Relaxed structures: Ag3AsSe3

Biaxial strain was applied to Ag3AsSe3 in the (0001) plane. Positive strain is tensile. The atoms and the rest of the lattice relaxed, so that the only stress is the imposed one.

Ag3AsSe3 (R3c), unstable to distortion according to a learned potential, relaxed in PBE:
{"group": "R3c", "cell": {"a": 11.421, "c": 9.313}, "sites": [["Ag", "18b", 0.0731, 0.3641, 0.9491], ["As", "6a", 0, 0, 0.4964], ["Se", "18b", 0.0997, 0.2174, 0.6241]]}

Ag3AsSe3 (R3c), -1% biaxial strain in the (0001) plane, relaxed in PBE:
{"group": "R3c", "cell": {"a": 11.306, "c": 9.503}, "sites": [["Ag", "18b", 0.0779, 0.3685, 0.9504], ["As", "6a", 0, 0, 0.4968], ["Se", "18b", 0.0998, 0.2189, 0.6228]]}

Ag3AsSe3 (R3c), -2% biaxial strain in the (0001) plane, relaxed in PBE:
{"group": "R3c", "cell": {"a": 11.192, "c": 9.693}, "sites": [["Ag", "18b", 0.0824, 0.3726, 0.9514], ["As", "6a", 0, 0, 0.4972], ["Se", "18b", 0.1, 0.2204, 0.6216]]}

Ag3AsSe3 (R3c), -3% biaxial strain in the (0001) plane, relaxed in PBE:
{"group": "R3c", "cell": {"a": 11.078, "c": 9.876}, "sites": [["Ag", "18b", 0.0863, 0.3766, 0.9524], ["As", "6a", 0, 0, 0.4974], ["Se", "18b", 0.1003, 0.222, 0.6205]]}

Ag3AsSe3 (R3c), -3% biaxial strain in the (0001) plane, other dimensions held, relaxed in PBE:
{"group": "R3c", "cell": {"a": 11.078, "c": 9.312}, "sites": [["Ag", "18b", 0.0918, 0.3803, 0.9546], ["As", "6a", 0, 0, 0.4871], ["Se", "18b", 0.0919, 0.219, 0.6218]]}
